Relaxed structures: GaVCGe

In GaVCGe, every V atom was replaced by Nb or Ta. Each began in the structure of GaVCGe, and the atoms and the lattice relaxed within its symmetry.

GaTaCGe (R3m), held on the lattice of GaVCGe, relaxed in PBEsol (VASP):
{"group": "R3m", "cell": {"a": 3.217, "c": 20.272}, "sites": [["C", "3a", 0, 0, 0.1294], ["Ga", "3a", 0, 0, 0.4842], ["Ge", "3a", 0, 0, 0.6028], ["Ta", "3a", 0, 0, 0.0336]]}
